Relaxed structures: Sc8C5

One point defect at a time was put into Sc8C5: C vacancy (site 1 of 3); C vacancy (site 2 of 3); Sc vacancy (site 3 of 3). The perfect cell has 26 atoms. Its lattice was held, and the atoms relaxed.

Sc8C5 (C2/m), relaxed in r2SCAN:
{"group": "C2/m", "cell": {"a": 11.132, "b": 6.609, "c": 7.956, "beta": 133.68}, "sites": [["C", "2a", 0, 0, 0], ["C", "4h", 0, 0.255, 0.5], ["C", "4i", 0.2272, 0.5, 0.9974], ["Sc", "4i", 0.018, 0, 0.3183], ["Sc", "4i", 0.029, 0.5, 0.3377], ["Sc", "8j", 0.2195, 0.2364, 0.1656]]}

Sc8C5 (C2/m), relaxed in PBEsol:
{"group": "C2/m", "cell": {"a": 11.012, "b": 6.557, "c": 7.868, "beta": 133.55}, "sites": [["C", "2a", 0, 0, 0], ["C", "4h", 0, 0.2548, 0.5], ["C", "4i", 0.2288, 0.5, 0.998], ["Sc", "4i", 0.0174, 0, 0.3173], ["Sc", "4i", 0.0293, 0.5, 0.3367], ["Sc", "8j", 0.2196, 0.236, 0.1659]]}

Sc8C5 (C2/m), relaxed in r2SCAN+D3(BJ)-ATM:
{"group": "C2/m", "cell": {"a": 11.078, "b": 6.588, "c": 7.92, "beta": 133.6}, "sites": [["C", "2a", 0, 0, 0], ["C", "4h", 0, 0.255, 0.5], ["C", "4i", 0.2268, 0.5, 0.9974], ["Sc", "4i", 0.0184, 0, 0.3185], ["Sc", "4i", 0.0299, 0.5, 0.3377], ["Sc", "8j", 0.2195, 0.2364, 0.1661]]}

A neutral C vacancy (site 1 of 3) in Sc8C5 (C2/m), 26-atom cell, relaxed in r2SCAN:
{"group": "C2/m", "cell": {"a": 11.509, "b": 6.609, "c": 11.132, "beta": 90.71}, "sites": [["C", "2d", 0, 0.5, 0.5], ["C", "4i", 0.0076, 0.5, 0.7646], ["C", "4i", 0.0091, 0, 0.7459], ["C", "8j", 0.2436, 0.2523, 0.2546], ["Sc", "4i", 0.1588, 0, 0.148], ["Sc", "4i", 0.1602, 0.5, 0.1419], ["Sc", "4i", 0.1642, 0.5, 0.6345], ["Sc", "4i", 0.1721, 0, 0.639], ["Sc", "8j", 0.0748, 0.2594, 0.3654], ["Sc", "8j", 0.0926, 0.2469, 0.8587]]}

A neutral C vacancy (site 1 of 3) in Sc8C5 (C2/m), 26-atom cell, relaxed in PBEsol:
{"group": "C2/m", "cell": {"a": 11.408, "b": 6.557, "c": 11.012, "beta": 90.85}, "sites": [["C", "2d", 0, 0.5, 0.5], ["C", "4i", 0.0064, 0.5, 0.764], ["C", "4i", 0.0079, 0, 0.7456], ["C", "8j", 0.2448, 0.2523, 0.2547], ["Sc", "4i", 0.1595, 0, 0.1475], ["Sc", "4i", 0.1615, 0.5, 0.142], ["Sc", "4i", 0.1634, 0.5, 0.6344], ["Sc", "4i", 0.1709, 0, 0.6374], ["Sc", "8j", 0.076, 0.2595, 0.3654], ["Sc", "8j", 0.092, 0.2462, 0.8584]]}

A neutral C vacancy (site 1 of 3) in Sc8C5 (C2/m), 26-atom cell, relaxed in r2SCAN+D3(BJ)-ATM:
{"group": "C2/m", "cell": {"a": 11.472, "b": 6.588, "c": 11.078, "beta": 90.77}, "sites": [["C", "2d", 0, 0.5, 0.5], ["C", "4i", 0.0079, 0.5, 0.7651], ["C", "4i", 0.0094, 0, 0.746], ["C", "8j", 0.2434, 0.2523, 0.2544], ["Sc", "4i", 0.1584, 0, 0.1471], ["Sc", "4i", 0.16, 0.5, 0.1412], ["Sc", "4i", 0.1645, 0.5, 0.6343], ["Sc", "4i", 0.1722, 0, 0.6384], ["Sc", "8j", 0.0748, 0.259, 0.3655], ["Sc", "8j", 0.093, 0.2466, 0.8595]]}

A neutral C vacancy (site 2 of 3) in Sc8C5 (C2/m), 26-atom cell, relaxed in r2SCAN:
25
Lattice="0 -6.6091 0 0.0819 3.3046 5.7537 -11.1319 0 0.0198" pbc="T T T"
C -8.139 -6.56 0.034
C -2.556 -3.338 0.021
C -5.56 -3.367 0.061
Sc -9.658 -1.524 0.927
Sc -9.605 -5.012 0.952
Sc -4.017 -4.9 0.959
Sc -4.032 -1.763 0.971
Sc -7.039 -3.305 1.807
Sc -1.545 -0.03 1.834
Sc -1.522 -3.327 1.944
Sc -7.06 0.096 1.92
C -2.742 -1.704 2.882
C -8.308 1.64 2.892
C -2.742 1.652 2.882
Sc -3.962 -3.327 3.819
Sc -3.939 -0.03 3.93
Sc -9.556 0.096 3.864
Sc -9.577 -3.305 3.977
Sc -1.452 -1.763 4.793
Sc -7.01 1.597 4.831
Sc -1.467 1.71 4.804
Sc -6.957 -1.524 4.857
C -8.477 0.049 5.749
C 0.076 3.243 5.702
C -2.929 3.271 5.742

A neutral C vacancy (site 2 of 3) in Sc8C5 (C2/m), 26-atom cell, relaxed in PBEsol:
25
Lattice="0 -6.5568 0 0.0881 3.2784 5.7032 -11.0116 0 0.0058" pbc="T T T"
C -8.063 -6.516 0.017
C -5.497 -3.332 0.045
C -2.537 -3.308 0.016
Sc -9.505 -4.98 0.935
Sc -3.974 -4.854 0.948
Sc -9.546 -1.512 0.91
Sc -3.987 -1.75 0.959
Sc -6.971 -3.283 1.781
Sc -1.524 -0.027 1.812
Sc -1.494 -3.297 1.922
Sc -6.982 0.086 1.892
C -2.709 -4.915 2.853
C -2.709 -1.688 2.853
C -8.215 1.628 2.856
Sc -3.924 -3.297 3.784
Sc -9.447 0.086 3.82
Sc -9.458 -3.283 3.931
Sc -3.893 -0.027 3.894
Sc -1.431 -1.75 4.747
Sc -6.884 -1.512 4.802
Sc -6.925 1.577 4.777
Sc -1.444 1.702 4.758
C -8.367 0.041 5.695
C -2.881 3.249 5.69
C 0.08 3.225 5.661

A neutral C vacancy (site 2 of 3) in Sc8C5 (C2/m), 26-atom cell, relaxed in r2SCAN+D3(BJ)-ATM:
25
Lattice="0 -6.5882 0 0.0846 3.2941 5.7353 -11.0779 0 0.0137" pbc="T T T"
C -8.095 -6.541 0.03
C -2.539 -3.328 0.02
C -5.534 -3.353 0.055
Sc -9.563 -4.997 0.948
Sc -9.613 -1.521 0.924
Sc -3.999 -4.883 0.957
Sc -4.015 -1.756 0.969
Sc -7.003 -3.295 1.801
Sc -1.532 -0.029 1.829
Sc -1.504 -3.316 1.938
Sc -7.016 0.092 1.911
C -2.727 -4.94 2.871
C -2.727 -1.698 2.871
C -8.266 1.633 2.878
Sc -3.95 -3.316 3.805
Sc -9.516 0.092 3.845
Sc -3.923 -0.029 3.913
Sc -9.529 -3.295 3.955
Sc -1.439 -1.756 4.773
Sc -6.92 -1.521 4.832
Sc -6.969 1.591 4.808
Sc -1.455 1.705 4.785
C -8.437 0.047 5.726
C 0.079 3.236 5.688
C -2.915 3.261 5.722

A neutral Sc vacancy (site 3 of 3) in Sc8C5 (C2/m), 26-atom cell, relaxed in r2SCAN:
25
Lattice="0 -6.6091 0 0.0819 3.3046 5.7537 -11.1319 0 0.0198" pbc="T T T"
C -3.017 -6.256 0.062
C -2.35 -3.182 0.098
Sc -9.599 -5.209 0.913
Sc -9.605 -1.704 0.872
Sc -3.99 -4.551 1.026
Sc -7.15 -3.498 1.712
Sc -7.042 -0.164 1.863
Sc -1.744 0.159 1.882
Sc -1.577 -3.048 2.066
C -8.265 -1.794 2.783
C -8.296 1.431 2.798
C -2.776 -4.696 3.012
C -2.643 -1.44 3.116
Sc -9.525 -0.177 3.707
Sc -9.502 -3.469 3.897
Sc -3.951 -3.016 3.929
Sc -3.841 0.209 4.129
Sc -7.063 -1.757 4.728
Sc -7.018 1.367 4.715
Sc -1.406 -1.615 4.931
Sc -1.581 1.959 4.951
C -5.61 -0.316 5.538
C -8.588 -0.171 5.652
C -7.988 3.103 5.716
C -10.977 3.231 5.762

A neutral Sc vacancy (site 3 of 3) in Sc8C5 (C2/m), 26-atom cell, relaxed in PBEsol:
25
Lattice="0 -6.5568 0 0.0881 3.2784 5.7032 -11.0116 0 0.0058" pbc="T T T"
C -2.989 -6.218 0.041
C -10.962 -0.077 0.035
C -2.345 -3.167 0.079
Sc -9.488 -5.162 0.907
Sc -9.501 -1.689 0.867
Sc -3.958 -4.527 1.006
Sc -7.062 -3.461 1.698
Sc -6.953 -0.161 1.842
Sc -1.7 0.155 1.842
Sc -1.539 -3.037 2.026
C -8.186 -1.776 2.759
C -8.198 1.431 2.777
C -2.741 -4.664 2.965
C -2.594 -1.44 3.07
Sc -9.428 -0.164 3.681
Sc -9.398 -3.438 3.868
Sc -3.914 -2.996 3.869
Sc -3.808 0.2 4.066
Sc -6.98 -1.734 4.683
Sc -6.934 1.367 4.674
Sc -1.378 -1.612 4.877
Sc -1.55 1.933 4.884
C -5.539 -0.301 5.488
C -8.459 -0.161 5.603
C -7.921 3.091 5.663

A neutral Sc vacancy (site 3 of 3) in Sc8C5 (C2/m), 26-atom cell, relaxed in r2SCAN+D3(BJ)-ATM:
25
Lattice="0 -6.5882 0 0.0846 3.2941 5.7353 -11.0779 0 0.0137" pbc="T T T"
C -11.012 -0.073 0.015
C -3.014 -6.246 0.056
C -2.33 -3.18 0.091
Sc -9.556 -5.186 0.915
Sc -9.562 -1.695 0.873
Sc -3.973 -4.54 1.02
Sc -7.109 -3.48 1.708
Sc -6.994 -0.159 1.855
Sc -1.728 0.151 1.867
Sc -1.556 -3.046 2.055
C -8.222 -1.782 2.773
C -8.252 1.433 2.79
C -2.76 -4.688 2.995
C -2.633 -1.444 3.095
Sc -9.487 -0.169 3.694
Sc -9.456 -3.453 3.883
Sc -3.94 -3.015 3.906
Sc -3.824 0.203 4.105
Sc -7.024 -1.745 4.711
Sc -6.976 1.371 4.697
Sc -1.394 -1.62 4.906
Sc -1.567 1.946 4.926
C -5.578 -0.306 5.521
C -8.547 -0.166 5.632
C -7.945 3.099 5.699
